Relaxed structures: RhZnSn

In RhZnSn, one Zn atom in 8 was replaced by Al or Ni. All runs used one cell of 24 atoms, in which the atoms and the lattice relaxed.

RhZnSn (F-43m), relaxed in PBEsol:
{"group": "F-43m", "cell": {"a": 6.048}, "sites": [["Rh", "4a", 0, 0, 0], ["Sn", "4c", 0.25, 0.25, 0.25], ["Zn", "4d", 0.25, 0.25, 0.75]]}

RhZnSn (F-43m), relaxed in r2SCAN+rVV10:
{"group": "F-43m", "cell": {"a": 6.051}, "sites": [["Rh", "4a", 0, 0, 0], ["Sn", "4c", 0.25, 0.25, 0.25], ["Zn", "4d", 0.25, 0.25, 0.75]]}

RhZnSn (F-43m), relaxed in HSE06:
{"group": "F-43m", "cell": {"a": 6.08}, "sites": [["Rh", "4a", 0, 0, 0], ["Sn", "4c", 0.25, 0.25, 0.25], ["Zn", "4d", 0.25, 0.25, 0.75]]}

RhZnSn (F-43m), relaxed in HSE12s:
{"group": "F-43m", "cell": {"a": 6.073}, "sites": [["Rh", "4a", 0, 0, 0], ["Sn", "4c", 0.25, 0.25, 0.25], ["Zn", "4d", 0.25, 0.25, 0.75]]}

Al substituting for Zn in RhZnSn (F-43m), 1 in 8, relaxed in r2SCAN:
{"group": "F-43m", "cell": {"a": 12.152}, "sites": [["Al", "4d", 0.25, 0.25, 0.75], ["Rh", "16e", 0.125, 0.125, 0.125], ["Rh", "16e", 0.1268, 0.1268, 0.6268], ["Sn", "4a", 0, 0, 0], ["Sn", "4b", 0, 0, 0.5], ["Sn", "24g", 0.0008, 0.25, 0.25], ["Zn", "4c", 0.25, 0.25, 0.25], ["Zn", "24f", 0, 0, 0.2505]]}

Al substituting for Zn in RhZnSn (F-43m), 1 in 8, relaxed in PBEsol:
{"group": "F-43m", "cell": {"a": 12.102}, "sites": [["Al", "4d", 0.25, 0.25, 0.75], ["Rh", "16e", 0.1249, 0.1249, 0.1249], ["Rh", "16e", 0.1268, 0.1268, 0.6268], ["Sn", "4a", 0, 0, 0], ["Sn", "4b", 0, 0, 0.5], ["Sn", "24g", 0.0012, 0.25, 0.25], ["Zn", "4c", 0.25, 0.25, 0.25], ["Zn", "24f", 0, 0, 0.2506]]}

Al substituting for Zn in RhZnSn (F-43m), 1 in 8, relaxed in r2SCAN+rVV10:
{"group": "F-43m", "cell": {"a": 12.107}, "sites": [["Al", "4d", 0.25, 0.25, 0.75], ["Rh", "16e", 0.125, 0.125, 0.125], ["Rh", "16e", 0.1267, 0.1267, 0.6267], ["Sn", "4a", 0, 0, 0], ["Sn", "4b", 0, 0, 0.5], ["Sn", "24g", 0.0009, 0.25, 0.25], ["Zn", "4c", 0.25, 0.25, 0.25], ["Zn", "24f", 0, 0, 0.2505]]}

Al substituting for Zn in RhZnSn (F-43m), 1 in 8, relaxed in HSE06:
{"group": "F-43m", "cell": {"a": 12.157}, "sites": [["Al", "4d", 0.25, 0.25, 0.75], ["Rh", "16e", 0.1249, 0.1249, 0.1249], ["Rh", "16e", 0.1275, 0.1275, 0.6275], ["Sn", "4a", 0, 0, 0], ["Sn", "4b", 0, 0, 0.5], ["Sn", "24g", 0.0009, 0.25, 0.25], ["Zn", "4c", 0.25, 0.25, 0.25], ["Zn", "24f", 0, 0, 0.2509]]}

Al substituting for Zn in RhZnSn (F-43m), 1 in 8, relaxed in HSE12s:
{"group": "F-43m", "cell": {"a": 12.141}, "sites": [["Al", "4d", 0.25, 0.25, 0.75], ["Rh", "16e", 0.1249, 0.1249, 0.1249], ["Rh", "16e", 0.1277, 0.1277, 0.6277], ["Sn", "4a", 0, 0, 0], ["Sn", "4b", 0, 0, 0.5], ["Sn", "24g", 0.001, 0.25, 0.25], ["Zn", "4c", 0.25, 0.25, 0.25], ["Zn", "24f", 0, 0, 0.251]]}

Ni substituting for Zn in RhZnSn (F-43m), 1 in 8, relaxed in r2SCAN:
{"group": "F-43m", "cell": {"a": 12.116}, "sites": [["Ni", "4d", 0.25, 0.25, 0.75], ["Rh", "16e", 0.1255, 0.1255, 0.1255], ["Rh", "16e", 0.1266, 0.1266, 0.6266], ["Sn", "4a", 0, 0, 0], ["Sn", "4b", 0, 0, 0.5], ["Sn", "24g", 0.0022, 0.25, 0.75], ["Zn", "4c", 0.25, 0.25, 0.25], ["Zn", "24f", 0, 0, 0.2509]]}

Ni substituting for Zn in RhZnSn (F-43m), 1 in 8, relaxed in PBEsol:
{"group": "F-43m", "cell": {"a": 12.062}, "sites": [["Ni", "4d", 0.25, 0.25, 0.75], ["Rh", "16e", 0.1256, 0.1256, 0.1256], ["Rh", "16e", 0.1262, 0.1262, 0.6262], ["Sn", "4a", 0, 0, 0], ["Sn", "4b", 0, 0, 0.5], ["Sn", "24g", 0.0025, 0.25, 0.75], ["Zn", "4c", 0.25, 0.25, 0.25], ["Zn", "24f", 0, 0, 0.2507]]}

Ni substituting for Zn in RhZnSn (F-43m), 1 in 8, relaxed in r2SCAN+rVV10:
{"group": "F-43m", "cell": {"a": 12.069}, "sites": [["Ni", "4d", 0.25, 0.25, 0.75], ["Rh", "16e", 0.1255, 0.1255, 0.1255], ["Rh", "16e", 0.1266, 0.1266, 0.6266], ["Sn", "4a", 0, 0, 0], ["Sn", "4b", 0, 0, 0.5], ["Sn", "24g", 0.0021, 0.25, 0.75], ["Zn", "4c", 0.25, 0.25, 0.25], ["Zn", "24f", 0, 0, 0.2509]]}

Ni substituting for Zn in RhZnSn (F-43m), 1 in 8, relaxed in HSE06:
{"group": "F-43m", "cell": {"a": 12.121}, "sites": [["Ni", "4d", 0.25, 0.25, 0.75], ["Rh", "16e", 0.1255, 0.1255, 0.1255], ["Rh", "16e", 0.1272, 0.1272, 0.6272], ["Sn", "4a", 0, 0, 0], ["Sn", "4b", 0, 0, 0.5], ["Sn", "24g", 0.0021, 0.25, 0.75], ["Zn", "4c", 0.25, 0.25, 0.25], ["Zn", "24f", 0, 0, 0.2512]]}

Ni substituting for Zn in RhZnSn (F-43m), 1 in 8, relaxed in HSE12s:
{"group": "F-43m", "cell": {"a": 12.104}, "sites": [["Ni", "4d", 0.25, 0.25, 0.75], ["Rh", "16e", 0.1255, 0.1255, 0.1255], ["Rh", "16e", 0.127, 0.127, 0.627], ["Sn", "4a", 0, 0, 0], ["Sn", "4b", 0, 0, 0.5], ["Sn", "24g", 0.0023, 0.25, 0.75], ["Zn", "4c", 0.25, 0.25, 0.25], ["Zn", "24f", 0, 0, 0.2511]]}
